Li2HgCl3I (P1)

Li2HgCl3I was derived from Ag2HgCl3I (P1) by replacing Ag by Li.

Method
Structure relaxed by r2SCAN in our DFT code. Also run on that structure: the hybrid HSE06 (Quantum ESPRESSO). Relaxed separately: PBEsol (our DFT code).

Computing times, on virtual CPUs of a shared AMD EPYC server
Method | k-points | One run
r2SCAN (our DFT code) | 4×4×4 | 54 s on 1 CPU
PBEsol (our DFT code) | 4×4×4 | 27 s on 1 CPU
r2SCAN+D3(BJ) (GPAW) | 4×4×4 | not given
HSE06 (Quantum ESPRESSO) | 3×3×2 | not given
DD-r2SCANH (VASP) | 3×3×2 | not given
HSE06+BSE (VASP) | 6×6×5 | not given
One run is the wall time to compute the 7-atom cell from scratch, at fixed geometry with those k-points, plus any analysis of its bands, orbitals and charges, which differs between methods. One run of DD-r2SCANH (VASP) leaves out the run for its permittivity. The time of a method with +BSE in its name includes its semilocal bands and screening, but not the run whose gap it borrows.

Spin-orbit coupling is left out of the properties listed below, though the crystal holds Hg and I. The formation energy's elemental references include the I2 molecule.

Structure
data_Li2HgCl3I
_symmetry_space_group_name_H-M 'P1'
_symmetry_Int_Tables_number 1
_cell_length_a 5.703
_cell_length_b 5.895
_cell_length_c 6.897
_cell_angle_alpha 110.73
_cell_angle_beta 111.68
_cell_angle_gamma 93.21
loop_
_atom_site_label
_atom_site_fract_x
_atom_site_fract_y
_atom_site_fract_z
Cl1 0.1472 0.6836 0.781
Cl2 0.3368 0.394 0.2469
Cl3 0.8759 0.8582 0.2442
Li1 0.0444 0.0038 0.0375
Li2 0.2017 0.719 0.4697
I1 0.6464 0.1132 0.6996
Hg1 0.4929 0.4703 0.9643

Properties
Band gap (eV): r2SCAN gives 2.77, HSE06 gives 3.47, PBEsol gives 2.38
Formation energy (eV/atom): r2SCAN gives −1.393, PBEsol gives −1.254
Volume per atom (Å³): r2SCAN gives 28.12, PBEsol gives 27.30
Mean static permittivity: r2SCAN gives 7.1, PBEsol gives 7.2

In r2SCAN the gap is indirect; the valence edge is mainly I p and Cl p. The hybrid DD-r2SCANH in the program VASP disagrees on the band gap, giving 4.93 eV. LDA in the program VASP disagrees on the volume per atom, giving 25.30 Å³. r2SCAN+D3(BJ) in our DFT code has no result, as its relaxation didn't settle in 14 steps. TM in the program VASP has no result, as its relaxation didn't settle in 14 steps. Excitons were added by the Bethe-Salpeter equation (HSE06+BSE, in VASP), on r2SCAN bands moved rigidly to the gap of HSE06. In tests, such excitons' binding energies lay 10 to 90% above those of published calculations. The ions are held still. In a polar crystal their screening weakens the real binding, at times severalfold if it is well under 1 eV. HSE06's gap is often 1 to 3 eV too narrow in a wide-gap crystal, and about 1 eV in a thin film, which puts the excitons too low by as much, and an index up to 15% too high. In HSE06+BSE, the lowest direct exciton's binding energy is 1.24 eV and the lowest bright exciton's energy is 2.29 eV. The binding energy counts from the smallest direct gap, and that exciton is bright.

Stability
At 0 K, r2SCAN finds no imaginary vibration at the zone centre.